Relaxed structures: BaCuBi

Superlattices of BaCuBi and BaCuAs were built with (0001) interfaces. Each has n planes of Bi and then n of As, and n was varied. Each stands free: its atoms and lattice relaxed, so the two kinds of layer share one in-plane lattice. The two pure crystals are given unstrained, in the same structure.

BaCuBi (P63/mmc), relaxed in r2SCAN (VASP):
{"group": "P6_3/mmc", "cell": {"a": 4.72, "c": 9.604}, "sites": [["Ba", "2a", 0, 0, 0], ["Bi", "2d", "1/3", "2/3", 0.75], ["Cu", "2c", "1/3", "2/3", 0.25]]}

BaCuBi (P63/mmc), relaxed in PBEsol (GPAW):
{"group": "P6_3/mmc", "cell": {"a": 4.671, "c": 9.48}, "sites": [["Ba", "2a", 0, 0, 0], ["Bi", "2d", "1/3", "2/3", 0.75], ["Cu", "2c", "1/3", "2/3", 0.25]]}

Ba2Cu2BiAs (P-6m2), 1 + 1 superlattice, relaxed in PBEsol (GPAW):
{"group": "P-6m2", "cell": {"a": 4.485, "c": 9.384}, "sites": [["As", "1b", 0, 0, 0.5], ["Ba", "2i", "2/3", "1/3", 0.2646], ["Bi", "1c", "1/3", "2/3", 0], ["Cu", "1a", 0, 0, 0], ["Cu", "1d", "1/3", "2/3", 0.5]]}

Ba2Cu2BiAs (P-3m1), 2 + 2 superlattice, relaxed in PBEsol (GPAW):
{"group": "P-3m1", "cell": {"a": 4.493, "c": 18.688}, "sites": [["As", "2d", "1/3", "2/3", 0.3812], ["Ba", "1a", 0, 0, 0], ["Ba", "1b", 0, 0, 0.5], ["Ba", "2c", 0, 0, 0.2638], ["Bi", "2d", "1/3", "2/3", 0.8686], ["Cu", "2d", "1/3", "2/3", 0.1307], ["Cu", "2d", "1/3", "2/3", 0.6189]]}

BaCuAs (P63/mmc), relaxed in r2SCAN (VASP):
{"group": "P6_3/mmc", "cell": {"a": 4.341, "c": 9.237}, "sites": [["As", "2d", "1/3", "2/3", 0.75], ["Ba", "2a", 0, 0, 0], ["Cu", "2c", "1/3", "2/3", 0.25]]}

BaCuAs (P63/mmc), relaxed in PBEsol (GPAW):
{"group": "P6_3/mmc", "cell": {"a": 4.298, "c": 9.169}, "sites": [["As", "2d", "1/3", "2/3", 0.75], ["Ba", "2a", 0, 0, 0], ["Cu", "2c", "1/3", "2/3", 0.25]]}
